Relaxed structures: WO3

One point defect at a time was put into WO3: O vacancy (next to 1 W); W vacancy. The perfect cell has 24 atoms. Its lattice was held, and the atoms relaxed.

WO3 (P63/mcm), relaxed in r2SCAN:
{"group": "P6_3/mcm", "cell": {"a": 7.451, "c": 7.498}, "sites": [["O", "6f", 0, 0.5, 0], ["O", "12j", 0.2075, 0.4234, 0.75], ["W", "6g", 0, 0.464, 0.25]]}

WO3 (P63/mcm), relaxed in PBEsol:
{"group": "P6_3/mcm", "cell": {"a": 7.437, "c": 7.519}, "sites": [["O", "6f", 0, 0.5, 0], ["O", "12j", 0.2077, 0.4249, 0.75], ["W", "6g", 0, 0.4672, 0.25]]}

WO3 (P63/mcm), relaxed in r2SCAN+rVV10:
{"group": "P6_3/mcm", "cell": {"a": 7.434, "c": 7.486}, "sites": [["O", "6f", 0, 0.5, 0], ["O", "12j", 0.2066, 0.4231, 0.75], ["W", "6g", 0, 0.4638, 0.25]]}

A neutral O vacancy (next to 1 W) in WO3 (P63/mcm), 24-atom cell, spin-polarized, relaxed in r2SCAN:
23
Lattice="7.4507 0 0 -3.7253 6.4525 0 0 0 7.498" pbc="T T T"
O 5.532 3.084 0.014
O 1.901 3.296 0.029
O -0.216 6.259 0.125
W 3.977 0.196 1.875
O 5.51 1.238 1.875
O 2.838 1.674 1.875
W -1.737 3.069 1.875
O 0.019 3.241 1.875
W 2.211 3.521 1.875
O 4.006 4.066 1.875
O 1.545 5.244 1.875
O -0.216 6.259 3.624
O 5.532 3.084 3.735
O 1.901 3.296 3.72
O 4.871 1.231 5.624
O 2.268 1.306 5.624
O -0.079 2.668 5.624
W 5.33 3.006 5.624
W 1.632 3.231 5.624
O 3.638 3.592 5.624
O -1.496 4.948 5.624
O 1.154 5.008 5.624
W -0.325 6.313 5.624

A neutral O vacancy (next to 1 W) in WO3 (P63/mcm), 24-atom cell, spin-polarized, relaxed in PBEsol:
23
Lattice="7.4372 0 0 -3.7186 6.4408 0 0 0 7.5187" pbc="T T T"
O 5.538 3.093 0.013
O 1.895 3.286 0.022
O -0.191 6.278 0.106
W 3.949 0.192 1.88
O 5.457 1.252 1.88
O 2.765 1.635 1.88
W -1.747 3.082 1.88
O 0.04 3.19 1.88
W 2.147 3.481 1.88
O 3.97 4.007 1.88
O 1.514 5.228 1.88
O 5.538 3.093 3.747
O 1.895 3.286 3.737
O -0.191 6.278 3.654
O 4.871 1.241 5.639
O 2.277 1.32 5.639
O -0.077 2.679 5.639
W 5.359 3.017 5.639
W 1.668 3.209 5.639
O 3.639 3.59 5.639
O -1.481 4.946 5.639
O 1.158 5.004 5.639
W -0.286 6.301 5.639

A neutral O vacancy (next to 1 W) in WO3 (P63/mcm), 24-atom cell, spin-polarized, relaxed in r2SCAN+rVV10:
23
Lattice="7.4344 0 0 -3.7172 6.4384 0 0 0 7.4859" pbc="T T T"
O 5.519 3.073 0.012
O 1.901 3.292 0.03
O -0.226 6.237 0.129
W 3.97 0.198 1.871
O 5.5 1.241 1.871
O 2.836 1.678 1.871
W -1.733 3.074 1.871
O 0.022 3.255 1.871
W 2.211 3.523 1.871
O 4.005 4.077 1.871
O 1.553 5.246 1.871
O -0.226 6.237 3.614
O 5.519 3.073 3.731
O 1.901 3.292 3.713
O 4.858 1.216 5.614
O 2.259 1.301 5.614
O -0.082 2.655 5.614
W 5.321 2.987 5.614
W 1.635 3.216 5.614
O 3.628 3.581 5.614
O -1.502 4.929 5.614
O 1.147 4.996 5.614
W -0.328 6.286 5.614

A neutral W vacancy in WO3 (P63/mcm), 24-atom cell, spin-polarized, relaxed in r2SCAN:
{"group": "Amm2", "cell": {"a": 7.498, "b": 12.905, "c": 7.451}, "sites": [["O", "4c", 0.2452, 0, 0.4767], ["O", "4d", 0, 0.1023, 0.3228], ["O", "4d", 0, 0.1076, 0.693], ["O", "4d", 0, 0.2131, 0.001], ["O", "4e", 0.5, 0.0465, 0.1802], ["O", "4e", 0.5, 0.0929, 0.793], ["O", "4e", 0.5, 0.2363, 0.5101], ["O", "8f", 0.2512, 0.2472, 0.2551], ["W", "2a", 0, 0, 0.5427], ["W", "4d", 0, 0.2314, 0.2382], ["W", "4e", 0.5, 0.2219, 0.7699]]}

A neutral W vacancy in WO3 (P63/mcm), 24-atom cell, spin-polarized, relaxed in PBEsol:
{"group": "Amm2", "cell": {"a": 7.519, "b": 12.882, "c": 7.437}, "sites": [["O", "4c", 0.2364, 0, 0.4712], ["O", "4d", 0, 0.1043, 0.3243], ["O", "4d", 0, 0.1093, 0.6954], ["O", "4d", 0, 0.2138, 0.0001], ["O", "4e", 0.5, 0.0465, 0.181], ["O", "4e", 0.5, 0.0925, 0.7969], ["O", "4e", 0.5, 0.2343, 0.5097], ["O", "8f", 0.2526, 0.247, 0.2542], ["W", "2a", 0, 0, 0.5426], ["W", "4d", 0, 0.2341, 0.2392], ["W", "4e", 0.5, 0.2219, 0.7691]]}

A neutral W vacancy in WO3 (P63/mcm), 24-atom cell, spin-polarized, relaxed in r2SCAN+rVV10:
{"group": "Amm2", "cell": {"a": 7.486, "b": 12.877, "c": 7.434}, "sites": [["O", "4c", 0.2462, 0, 0.4775], ["O", "4d", 0, 0.1019, 0.3229], ["O", "4d", 0, 0.1079, 0.6933], ["O", "4d", 0, 0.2129, 0], ["O", "4e", 0.5, 0.0467, 0.1812], ["O", "4e", 0.5, 0.0927, 0.7941], ["O", "4e", 0.5, 0.2353, 0.5096], ["O", "8f", 0.2513, 0.2468, 0.2546], ["W", "2a", 0, 0, 0.5427], ["W", "4d", 0, 0.2312, 0.2379], ["W", "4e", 0.5, 0.2218, 0.7694]]}
